Relaxed structures: Zr2S

In Zr2S, a fraction x of the Zr atoms was replaced by Hf. Every composition used one cell of 9 atoms with 6 of these sites, and the atoms and the lattice relaxed.

Zr2S (P-3m1), relaxed in r2SCAN (our DFT code):
{"group": "P-3m1", "cell": {"a": 3.528, "c": 5.656}, "sites": [["S", "1a", 0, 0, 0], ["Zr", "2d", "1/3", "2/3", 0.7185]]}

Zr2S (P-3m1), relaxed in PBEsol (our DFT code):
{"group": "P-3m1", "cell": {"a": 3.518, "c": 5.51}, "sites": [["S", "1a", 0, 0, 0], ["Zr", "2d", "1/3", "2/3", 0.2736]]}

Zr2S (P-3m1), relaxed in N12 (VASP):
{"group": "P-3m1", "cell": {"a": 3.504, "c": 5.525}, "sites": [["S", "1a", 0, 0, 0], ["Zr", "2d", "1/3", "2/3", 0.7279]]}

Zr2S (P-3m1), relaxed in r2SCAN+D3(BJ) (our DFT code):
{"group": "P-3m1", "cell": {"a": 3.509, "c": 5.634}, "sites": [["S", "1a", 0, 0, 0], ["Zr", "2d", "1/3", "2/3", 0.2819]]}

Zr2S (P-3m1), relaxed in HSE06 (our DFT code):
{"group": "P-3m1", "cell": {"a": 3.51, "c": 5.629}, "sites": [["S", "1a", 0, 0, 0], ["Zr", "2d", "1/3", "2/3", 0.7195]]}

Hf2Zr4S3 (P-1), relaxed in PBEsol (our DFT code):
{"group": "P-1", "cell": {"a": 6.041, "b": 6.042, "c": 6.526, "alpha": 62.43, "beta": 90.0, "gamma": 60.03}, "sites": [["Hf", "2i", 0.0927, 0.482, 0.2805], ["S", "1a", 0, 0, 0], ["S", "2i", 0.3277, 0.3366, 0.9998], ["Zr", "2i", 0.2427, 0.8519, 0.7231], ["Zr", "2i", 0.4274, 0.8146, 0.2764]]}

Hf2Zr4S3 (P-1), relaxed in N12 (VASP):
{"group": "P-1", "cell": {"a": 6.01, "b": 6.01, "c": 6.521, "alpha": 117.44, "beta": 90.0, "gamma": 119.98}, "sites": [["Hf", "2i", 0.0918, 0.5162, 0.2784], ["S", "1a", 0, 0, 0], ["S", "2i", 0.3262, 0.6623, 0.9998], ["Zr", "2i", 0.2432, 0.1483, 0.7238], ["Zr", "2i", 0.4276, 0.1851, 0.2752]]}

Hf2Zr4S3 (P-1), relaxed in HSE06 (our DFT code):
{"group": "P-1", "cell": {"a": 6.031, "b": 6.031, "c": 6.633, "alpha": 90.01, "beta": 117.04, "gamma": 119.97}, "sites": [["Hf", "2i", 0.4766, 0.9046, 0.7129], ["S", "1a", 0, 0, 0], ["S", "2i", 0.3358, 0.6713, 0.0001], ["Zr", "2i", 0.1439, 0.2399, 0.7164], ["Zr", "2i", 0.1899, 0.4291, 0.2835]]}

Hf4Zr2S3 (P-1), relaxed in PBEsol (our DFT code):
{"group": "P-1", "cell": {"a": 5.979, "b": 5.98, "c": 6.531, "alpha": 117.24, "beta": 90.0, "gamma": 119.99}, "sites": [["Hf", "2i", 0.2373, 0.1445, 0.7156], ["Hf", "2i", 0.4262, 0.1887, 0.2851], ["S", "1a", 0, 0, 0], ["S", "2i", 0.3388, 0.6697, 0.9999], ["Zr", "2i", 0.0944, 0.5227, 0.281]]}

Hf4Zr2S3 (P-1), relaxed in N12 (VASP):
{"group": "P-1", "cell": {"a": 5.942, "b": 5.943, "c": 6.515, "alpha": 62.87, "beta": 62.87, "gamma": 60.01}, "sites": [["Hf", "2i", 0.2376, 0.5716, 0.2824], ["Hf", "2i", 0.4252, 0.0963, 0.7165], ["S", "1a", 0, 0, 0], ["S", "2i", 0.3404, 0.3291, 0.0001], ["Zr", "2i", 0.0943, 0.7575, 0.7198]]}

Hf4Zr2S3 (P-1), relaxed in r2SCAN+D3(BJ) (our DFT code):
{"group": "P-1", "cell": {"a": 5.964, "b": 5.964, "c": 6.623, "alpha": 90.01, "beta": 116.75, "gamma": 119.97}, "sites": [["Hf", "2i", 0.1401, 0.2352, 0.7088], ["Hf", "2i", 0.1933, 0.4285, 0.2918], ["S", "1a", 0, 0, 0], ["S", "2i", 0.3302, 0.6609, 0.0001], ["Zr", "2i", 0.4722, 0.9029, 0.7112]]}

Hf4Zr2S3 (P-1), relaxed in HSE06 (our DFT code):
{"group": "P-1", "cell": {"a": 5.976, "b": 5.976, "c": 6.649, "alpha": 90.01, "beta": 116.7, "gamma": 119.97}, "sites": [["Hf", "2i", 0.1395, 0.2355, 0.7088], ["Hf", "2i", 0.1933, 0.4292, 0.2913], ["S", "1a", 0, 0, 0], ["S", "2i", 0.3311, 0.6621, 0.0001], ["Zr", "2i", 0.4736, 0.9037, 0.7122]]}

Hf5ZrS3 (R3), relaxed in PBEsol (our DFT code):
{"group": "R3", "cell": {"a": 5.954, "c": 16.651}, "sites": [["Hf", "3a", 0, 0, 0.2378], ["Hf", "3a", 0, 0, 0.5709], ["Hf", "9b", 0.0007, 0.6687, 0.0951], ["S", "9b", 0.0029, 0.3336, 0.3335], ["Zr", "3a", 0, 0, 0.9056]]}

Hf5ZrS3 (R3), relaxed in N12 (VASP):
{"group": "R3", "cell": {"a": 5.914, "c": 16.62}, "sites": [["Hf", "3a", 0, 0, 0.0952], ["Hf", "3a", 0, 0, 0.4282], ["Hf", "9b", 0.0025, 0.6676, 0.2388], ["S", "9b", 0.0004, 0.337, 0.6664], ["Zr", "3a", 0, 0, 0.7608]]}

Hf5ZrS3 (R3), relaxed in HSE06 (our DFT code):
{"group": "R3", "cell": {"a": 5.954, "c": 17.088}, "sites": [["Hf", "3a", 0, 0, 0.0978], ["Hf", "3a", 0, 0, 0.4311], ["Hf", "9b", 0.0012, 0.667, 0.236], ["S", "9b", 0.0023, 0.3334, 0.9999], ["Zr", "3a", 0, 0, 0.7633]]}

Hf2S (P-3m1), relaxed in r2SCAN (our DFT code):
{"group": "P-3m1", "cell": {"a": 3.429, "c": 5.689}, "sites": [["Hf", "2d", "1/3", "2/3", 0.2943], ["S", "1a", 0, 0, 0]]}

Hf2S (P-3m1), relaxed in PBEsol (our DFT code):
{"group": "P-3m1", "cell": {"a": 3.422, "c": 5.558}, "sites": [["Hf", "2d", "1/3", "2/3", 0.7125], ["S", "1a", 0, 0, 0]]}

Hf2S (P-3m1), relaxed in N12 (VASP):
{"group": "P-3m1", "cell": {"a": 3.397, "c": 5.542}, "sites": [["Hf", "2d", "1/3", "2/3", 0.7143], ["S", "1a", 0, 0, 0]]}

Hf2S (P-3m1), relaxed in r2SCAN+D3(BJ) (our DFT code):
{"group": "P-3m1", "cell": {"a": 3.413, "c": 5.667}, "sites": [["Hf", "2d", "1/3", "2/3", 0.7059], ["S", "1a", 0, 0, 0]]}

Hf2S (P-3m1), relaxed in HSE06 (our DFT code):
{"group": "P-3m1", "cell": {"a": 3.425, "c": 5.704}, "sites": [["Hf", "2d", "1/3", "2/3", 0.7062], ["S", "1a", 0, 0, 0]]}
